Relaxed structures: Pb2SSe

The amount of I in Pb2SSe was varied, by putting it in place of one Se atom in cells of 40 and 16 atoms. In each cell the atoms and the lattice relaxed.

Pb2SSe (P4/mmm), relaxed in r2SCAN+rVV10+SOC (our DFT code):
{"group": "P4/mmm", "cell": {"a": 4.266, "c": 6.028}, "sites": [["Pb", "1b", 0, 0, 0.5], ["Pb", "1c", 0.5, 0.5, 0], ["S", "1a", 0, 0, 0], ["Se", "1d", 0.5, 0.5, 0.5]]}

I substituting for Se in Pb2SSe (P4/mmm), 10% I, relaxed in PBEsol (our DFT code):
40
Lattice="-8.5155 -4.2732 6.039 4.2559 -8.5558 -6.0482 4.2636 -8.5497 6.045" pbc="T T T"
Pb 2.174 -10.698 -1.699
S 4.232 -12.83 -1.566
S 4.243 -8.564 -1.563
S -0.013 -8.548 -1.565
Pb 2.188 -6.444 -1.497
Se -2.179 -15.032 1.488
Se 2.121 -14.955 1.491
Se 6.447 -15.011 1.492
Pb -4.211 -12.831 1.548
Se -2.117 -10.686 1.49
I 2.119 -10.691 1.467
Se -2.198 -6.371 1.491
Se 2.132 -6.43 1.495
Se -2.133 -2.138 1.475
Pb 4.264 -17.061 1.554
Pb -0.15 -12.98 1.562
Pb 4.402 -12.977 1.562
Pb -4.259 -8.556 1.555
Pb -0.146 -8.399 1.564
Pb -0.004 -4.326 1.556
Pb 2.195 -19.215 4.544
S -0.012 -17.105 4.483
Pb -2.112 -14.996 4.544
Pb 2.138 -14.955 4.507
S -0.02 -12.832 4.473
S 4.244 -12.828 4.476
Pb -2.071 -10.668 4.506
S -4.273 -8.552 4.484
S 4.247 -8.555 4.479
S -0.016 -8.542 4.475
Pb -6.364 -6.44 4.506
Pb -2.126 -6.394 4.548
Pb 2.187 -6.435 4.512
S -4.278 -4.271 4.48
Pb 2.18 -10.694 4.657
Se -2.144 -14.97 7.535
Se -2.087 -10.626 7.535
Pb -0.043 -12.822 7.601
Pb -4.108 -12.684 7.603
Pb -4.255 -8.551 7.602

I substituting for Se in Pb2SSe (P4/mmm), 25% I, relaxed in PBEsol (our DFT code):
16
Lattice="-8.5999 -0.0019 -0.0088 0.0019 8.6391 -0.0069 4.2946 4.3255 -6.123" pbc="T T T"
I -2.18 6.487 -4.639
Se 2.12 6.487 -4.592
Se -2.177 10.805 -4.6
Se 2.125 10.808 -4.628
Pb -4.413 4.232 -4.471
Pb 0.069 4.241 -4.453
Pb -4.41 8.741 -4.475
Pb 0.069 8.734 -4.456
Pb -6.353 2.165 -1.68
S -4.361 4.244 -1.622
S -0.023 4.411 -1.607
S -0.052 8.572 -1.611
S -4.331 8.736 -1.626
Pb -2.185 2.144 -1.507
Pb -6.472 6.463 -1.515
Pb -2.037 6.486 -1.428

I substituting for Se in Pb2SSe (P4/mmm), 25% I, relaxed in r2SCAN+rVV10+SOC (our DFT code):
16
Lattice="-8.6021 -0.0215 0.0844 0.0217 8.8136 -0.0836 4.3719 4.4769 -6.2579" pbc="T T T"
Se 2.189 11.068 -4.797
I -2.139 6.647 -4.734
Se 2.162 6.649 -4.691
Se -2.126 11.044 -4.691
Pb -4.353 4.318 -4.454
Pb 0.134 4.378 -4.522
Pb 0.147 8.924 -4.521
Pb -4.344 8.965 -4.537
Pb -6.283 2.23 -1.66
S 0.053 4.643 -1.712
S -0.046 8.68 -1.711
S -4.25 9.047 -1.725
S -4.369 4.256 -1.642
Pb -2.196 2.157 -1.487
Pb -6.48 6.557 -1.488
Pb -1.955 6.644 -1.482

I substituting for Se in Pb2SSe (P4/mmm), 25% I, relaxed in LDA (CP2K):
16
Lattice="-8.465 0.0012 -0.0205 -0.0012 8.5211 0.0091 4.2173 4.2536 -6.0195" pbc="T T T"
I -2.16 6.387 -4.57
Se 2.077 6.386 -4.523
Se -2.156 10.647 -4.529
Se 2.077 10.648 -4.543
Pb -4.349 4.16 -4.394
Pb 0.065 4.177 -4.367
Pb -4.348 8.621 -4.387
Pb 0.063 8.603 -4.366
Pb -6.254 2.134 -1.662
S -4.281 4.167 -1.606
S -0.063 4.335 -1.581
S -0.037 8.436 -1.578
S -4.306 8.606 -1.6
Pb -2.135 2.15 -1.472
Pb -6.359 6.411 -1.478
Pb -2.008 6.395 -1.395
